Crystal record: Bi2SbSe3 (P3m1)

This crystal was built from Bi2SbTe3 (P3m1; itself made from BiTe by substitution) by replacing Te by Se.

Structure relaxed by PBE+D3(BJ) in the program GPAW.

Computing times, on virtual CPUs of a shared server
Method | k-points | One run
PBE+D3(BJ) (GPAW) | 9×9×2 | 3.6 min on 8 CPUs
revTPSS (VASP) | 9×9×2 | not given
HSE06 (VASP) | 5×5×1 | not given
One run is the wall time to compute the 12-atom cell from scratch, at fixed geometry with those k-points, plus any analysis of its bands, orbitals and charges, which differs between methods.

The crystal is trigonal (P3m1). Its primitive cell in POSCAR format:
Bi2SbSe3
1.0
-2.0817 -3.6056 0
4.1634 0 0
0 0 22.5984
Sb Se Bi
2 6 4
Direct
0.6667 0.3333 0.718
0 0 0.8752
0.6667 0.3333 0.9403
0.3333 0.6667 0.0488
0 0 0.3559
0 0 0.6507
0.3333 0.6667 0.7954
0.6667 0.3333 0.2027
0.3333 0.6667 0.2853
0 0 0.1175
0.3333 0.6667 0.5456
0.6667 0.3333 0.4646

Sb has 6 Se at 2.82 to 3.00 Å.

Method | Formation energy (eV/atom) | Volume per atom (Å³)
PBE+D3(BJ) | −0.269 | 28.27

It has no band gap in PBE+D3(BJ).